Relaxed structures: HfTi3O8

One point defect at a time was put into HfTi3O8: Ti vacancy (site 2 of 2); Hf-on-Ti antisite (site 2 of 2). The perfect cell has 36 atoms. Its lattice was held, and the atoms relaxed.

A neutral Ti vacancy (site 2 of 2) in HfTi3O8 (Immm), 36-atom cell, spin-polarized, relaxed in PBE (doubtful: the cell, or its vacuum, may be too small for this result):
{"group": "Immm", "cell": {"a": 6.625, "b": 6.678, "c": 18.226}, "sites": [["Hf", "2c", 0, 0, 0.5], ["Hf", "4i", 0, 0, 0.1579], ["O", "4g", 0, 0.3413, 0], ["O", "4h", 0, 0.3094, 0.5], ["O", "8l", 0, 0.3021, 0.3306], ["O", "8l", 0, 0.3099, 0.1691], ["O", "8m", 0.1994, 0, 0.4113], ["O", "8m", 0.2012, 0, 0.2539], ["O", "8m", 0.2208, 0, 0.087], ["Ti", "4i", 0, 0, 0.3291], ["Ti", "4j", 0, 0.5, 0.0929], ["Ti", "4j", 0, 0.5, 0.2544], ["Ti", "4j", 0, 0.5, 0.42]]}

A neutral Hf-on-Ti antisite (site 2 of 2) in HfTi3O8 (Immm), 36-atom cell, relaxed in PBE:
{"group": "Immm", "cell": {"a": 6.625, "b": 6.678, "c": 18.226}, "sites": [["Hf", "2a", 0, 0, 0], ["Hf", "2c", 0, 0, 0.5], ["Hf", "4i", 0, 0, 0.1704], ["O", "4g", 0, 0.3134, 0], ["O", "4h", 0, 0.3121, 0.5], ["O", "8l", 0, 0.3075, 0.3318], ["O", "8l", 0, 0.3114, 0.1663], ["O", "8m", 0.1992, 0, 0.4124], ["O", "8m", 0.2005, 0, 0.2566], ["O", "8m", 0.2059, 0, 0.0848], ["Ti", "4i", 0, 0, 0.3345], ["Ti", "4j", 0, 0.5, 0.085], ["Ti", "4j", 0, 0.5, 0.2506], ["Ti", "4j", 0, 0.5, 0.4159]]}
